Relaxed structures: Y4HfZr3O14

Biaxial strain was applied to Y4HfZr3O14 in the (0001) plane. Positive strain is tensile. Indices refer to the conventional cell of the ordered crystal (R-3m). On the cubic axes of the simpler crystal in which Hf and Zr aren't told apart, (0001) is of the type {111}. The atoms and the rest of the lattice relaxed, so that the only stress is the imposed one.

Y4HfZr3O14 (R-3m), -3% biaxial strain in the (0001) plane, relaxed in r2SCAN (VASP):
{"group": "R-3m", "cell": {"a": 7.186, "c": 18.604}, "sites": [["Hf", "3b", 0, 0, 0.5], ["O", "6c", 0, 0, 0.1237], ["O", "18h", 0.0419, 0.5209, 0.3653], ["O", "18h", 0.0484, 0.5242, 0.1121], ["Y", "3a", 0, 0, 0], ["Y", "9d", 0, 0.5, 0.5], ["Zr", "9e", 0, 0.5, 0]]}

Y4HfZr3O14 (R-3m), -3% biaxial strain in the (0001) plane, relaxed in PBEsol (Quantum ESPRESSO):
{"group": "R-3m", "cell": {"a": 7.147, "c": 18.517}, "sites": [["Hf", "3b", 0, 0, 0.5], ["O", "6c", 0, 0, 0.1234], ["O", "18h", 0.0406, 0.5203, 0.3654], ["O", "18h", 0.0455, 0.5227, 0.1124], ["Y", "3a", 0, 0, 0], ["Y", "9d", 0, 0.5, 0.5], ["Zr", "9e", 0, 0.5, 0]]}

Y4HfZr3O14 (R-3m), -1.5% biaxial strain in the (0001) plane, relaxed in r2SCAN (VASP):
{"group": "R-3m", "cell": {"a": 7.297, "c": 18.383}, "sites": [["Hf", "3a", 0, 0, 0], ["O", "6c", 0, 0, 0.3754], ["O", "18h", 0.044, 0.522, 0.8647], ["O", "18h", 0.0494, 0.5247, 0.6126], ["Y", "3b", 0, 0, 0.5], ["Y", "9e", 0, 0.5, 0], ["Zr", "9d", 0, 0.5, 0.5]]}

Y4HfZr3O14 (R-3m), -1.5% biaxial strain in the (0001) plane, relaxed in PBEsol (Quantum ESPRESSO):
{"group": "R-3m", "cell": {"a": 7.257, "c": 18.291}, "sites": [["Hf", "3b", 0, 0, 0.5], ["O", "6c", 0, 0, 0.1243], ["O", "18h", 0.0428, 0.5214, 0.3647], ["O", "18h", 0.0465, 0.5232, 0.1129], ["Y", "3a", 0, 0, 0], ["Y", "9d", 0, 0.5, 0.5], ["Zr", "9e", 0, 0.5, 0]]}

Y4HfZr3O14 (R-3m), +1.5% biaxial strain in the (0001) plane, relaxed in r2SCAN (VASP):
{"group": "R-3m", "cell": {"a": 7.519, "c": 17.974}, "sites": [["Hf", "3b", 0, 0, 0.5], ["O", "6c", 0, 0, 0.1261], ["O", "18h", 0.0482, 0.5241, 0.3638], ["O", "18h", 0.0518, 0.5259, 0.1135], ["Y", "3a", 0, 0, 0], ["Y", "9d", 0, 0.5, 0.5], ["Zr", "9e", 0, 0.5, 0]]}

Y4HfZr3O14 (R-3m), +1.5% biaxial strain in the (0001) plane, relaxed in PBEsol (Quantum ESPRESSO):
{"group": "R-3m", "cell": {"a": 7.478, "c": 17.869}, "sites": [["Hf", "3a", 0, 0, 0], ["O", "6c", 0, 0, 0.374], ["O", "18h", 0.0472, 0.5236, 0.8637], ["O", "18h", 0.0485, 0.5243, 0.614], ["Y", "3b", 0, 0, 0.5], ["Y", "9e", 0, 0.5, 0], ["Zr", "9d", 0, 0.5, 0.5]]}

Y4HfZr3O14 (R-3m), +3% biaxial strain in the (0001) plane, relaxed in r2SCAN (VASP):
{"group": "R-3m", "cell": {"a": 7.631, "c": 17.785}, "sites": [["Hf", "3a", 0, 0, 0], ["O", "6c", 0, 0, 0.3733], ["O", "18h", 0.0503, 0.5252, 0.8636], ["O", "18h", 0.0532, 0.5266, 0.614], ["Y", "3b", 0, 0, 0.5], ["Y", "9e", 0, 0.5, 0], ["Zr", "9d", 0, 0.5, 0.5]]}

Y4HfZr3O14 (R-3m), +3% biaxial strain in the (0001) plane, relaxed in PBEsol (Quantum ESPRESSO):
{"group": "R-3m", "cell": {"a": 7.589, "c": 17.671}, "sites": [["Hf", "3a", 0, 0, 0], ["O", "6c", 0, 0, 0.3733], ["O", "18h", 0.0495, 0.5247, 0.8633], ["O", "18h", 0.0497, 0.5249, 0.6146], ["Y", "3b", 0, 0, 0.5], ["Y", "9e", 0, 0.5, 0], ["Zr", "9d", 0, 0.5, 0.5]]}

Y4HfZr3O14 (R-3m), +3% biaxial strain in the (0001) plane, other dimensions held, relaxed in r2SCAN (VASP):
{"group": "R-3m", "cell": {"a": 7.631, "c": 18.175}, "sites": [["Hf", "3a", 0, 0, 0], ["O", "6c", 0, 0, 0.3739], ["O", "18h", 0.0505, 0.5252, 0.8637], ["O", "18h", 0.0549, 0.5275, 0.6128], ["Y", "3b", 0, 0, 0.5], ["Y", "9e", 0, 0.5, 0], ["Zr", "9d", 0, 0.5, 0.5]]}

Y4HfZr3O14 (R-3m), +3% biaxial strain in the (0001) plane, other dimensions held, relaxed in PBEsol (Quantum ESPRESSO):
{"group": "R-3m", "cell": {"a": 7.589, "c": 18.073}, "sites": [["Hf", "3a", 0, 0, 0], ["O", "6c", 0, 0, 0.3741], ["O", "18h", 0.0497, 0.5248, 0.8635], ["O", "18h", 0.0516, 0.5258, 0.6133], ["Y", "3b", 0, 0, 0.5], ["Y", "9e", 0, 0.5, 0], ["Zr", "9d", 0, 0.5, 0.5]]}
